Relaxed structures: HfTi2SnS8

One point defect at a time was put into HfTi2SnS8: S vacancy (site 6 of 8); Ti vacancy (site 2 of 2); O interstitial. The perfect cell has 36 atoms. Its lattice was held, and the atoms relaxed.

HfTi2SnS8 (P3m1), relaxed in rVV10:
{"group": "P3m1", "cell": {"a": 3.585, "c": 23.424}, "sites": [["Hf", "1c", "2/3", "1/3", 0.0589], ["S", "1a", 0, 0, 0.2489], ["S", "1a", 0, 0, 0.5086], ["S", "1a", 0, 0, 0.7514], ["S", "1a", 0, 0, 0.9951], ["S", "1b", "1/3", "2/3", 0.1225], ["S", "1b", "1/3", "2/3", 0.625], ["S", "1c", "2/3", "1/3", 0.3804], ["S", "1c", "2/3", "1/3", 0.8678], ["Sn", "1b", "1/3", "2/3", 0.3147], ["Ti", "1b", "1/3", "2/3", 0.8098], ["Ti", "1c", "2/3", "1/3", 0.5669]]}

A neutral S vacancy (site 6 of 8) in HfTi2SnS8 (P3m1), 36-atom cell, spin-polarized, relaxed in rVV10:
{"group": "P31m", "cell": {"a": 6.209, "c": 23.424}, "sites": [["Hf", "3c", 0, 0.3333, 0.9412], ["S", "1a", 0, 0, 0.8774], ["S", "2b", "1/3", "2/3", 0.3735], ["S", "2b", "1/3", "2/3", 0.8774], ["S", "3c", 0, 0.332, 0.1328], ["S", "3c", 0, 0.3341, 0.619], ["S", "3c", 0, 0.6654, 0.2496], ["S", "3c", 0, 0.6667, 0.0048], ["S", "3c", 0, 0.6672, 0.7505], ["S", "3c", 0, 0.7021, 0.4883], ["Sn", "1a", 0, 0, 0.6846], ["Sn", "2b", "1/3", "2/3", 0.685], ["Ti", "1a", 0, 0, 0.1956], ["Ti", "2b", "1/3", "2/3", 0.1884], ["Ti", "3c", 0, 0.3943, 0.4366]]}

A neutral O interstitial in HfTi2SnS8 (P3m1), 36-atom cell, relaxed in rVV10:
37
Lattice="-5.3775 -3.1047 0 -5.3775 3.1047 0 0 0 -23.424" pbc="T T T"
Hf -3.632 -2.094 -22.076
Hf -5.425 1.011 -22.076
Hf -1.84 1.011 -22.076
S -5.424 -1.059 -20.585
S -1.839 -1.059 -20.585
S -3.632 2.046 -20.585
S -7.215 -0.019 -17.652
S -3.629 -0.016 -17.65
S -0.042 -0.019 -17.65
Sn -5.421 -1.053 -16.113
Sn -1.836 -1.053 -16.113
Sn -3.628 2.052 -16.107
S -3.625 -2.086 -14.573
S -5.427 1.014 -14.57
S -1.833 1.02 -14.573
S -3.674 0.11 -11.663
S -5.34 2.997 -11.663
S -7.192 0.004 -11.407
Ti -3.676 -1.848 -10.416
Ti -1.66 0.871 -10.417
Ti -5.332 1.078 -9.929
S -8.678 -0.855 -9.037
S -5.369 -1.202 -8.897
S -1.946 -0.919 -8.9
O -4.572 1.512 -8.24
S -7.222 -0.04 -5.851
S -3.629 -0.034 -5.821
S -0.04 -0.002 -5.83
Ti -7.137 2.02 -4.581
Ti -5.336 -1.081 -4.411
Ti -3.551 2.008 -4.416
S -8.993 0.999 -3.101
S -5.429 1.01 -3.116
S -1.831 0.995 -3.104
S -7.217 -0.024 -0.142
S -3.632 -0.024 -0.143
S -0.047 -0.024 -0.143
